Crystal record: NaLiTe2 (P3m1)

NaLiTe2 was derived from NaLiS2 (P3m1; itself made from NaS by substitution) by replacing S by Te.

Method
VASP relaxed the cell in PBEsol, with PBE PAW potentials (Li_sv, Na_pv, Te), a 520 eV cutoff, Gaussian smearing of 0.1 eV. A copy was also relaxed with the machine-learned potential SevenNet-l3i5 and r2SCAN (our DFT code).

Computing times, on virtual CPUs of a shared Intel Xeon (Granite Rapids) server
Method | k-points | One run
PBEsol (VASP) | 10×10×4 | not given
PBE+D3(BJ)-ATM (our DFT code) | 10×10×4 | 58 s on 1 CPU
r2SCAN (our DFT code) | 10×10×4 | 2.4 min on 1 CPU
SevenNet-l3i5 | n/a | under 1 s on 1 CPU
One run is the wall time to compute the 8-atom cell from scratch, at fixed geometry with those k-points, plus any analysis of its bands, orbitals and charges, which differs between methods.

A machine-learned potential finds that this structure, once disturbed, distorts and gains at least 13 meV per atom. The density of states is a broadened average over interpolated bands, and can be 20% or more from the value at the Fermi level itself. The orbitals' densities at the program's own Fermi level add up to more than the PBEsol density of states. Two such values in three are over 10% too low, and some by half. Spin-orbit coupling is left out of the properties listed below, though the crystal holds Te.

Structure
data_NaLiTe2
_symmetry_space_group_name_H-M 'P3m1'
_symmetry_Int_Tables_number 156
_cell_length_a 4.76
_cell_length_b 4.76
_cell_length_c 11.404
_cell_angle_alpha 90
_cell_angle_beta 90
_cell_angle_gamma 120
loop_
_atom_site_label
_atom_site_fract_x
_atom_site_fract_y
_atom_site_fract_z
Li1 0 0 0.5019
Li2 0.6667 0.3333 0.7534
Na1 0 0 0.9991
Na2 0.3333 0.6667 0.2547
Te1 0.3333 0.6667 0.614
Te2 0.6667 0.3333 0.1319
Te3 0.6667 0.3333 0.3836
Te4 0.3333 0.6667 0.8614

Properties
Property | PBEsol | SevenNet-l3i5 | r2SCAN
Band gap (eV) | 0.00 | n/a | 0.33
Formation energy (eV/atom) | −0.644 | −0.684 | −0.812
Volume per atom (Å³) | 27.97 | 28.60 | 29.14
Density of states at E_F (states/eV per atom) | 0.06 | n/a | n/a

It has no band gap in PBEsol, and the states at the Fermi level are mainly Te p.

Stability
At 0 K, SevenNet-l3i5 finds a vibration that is very soft or unstable.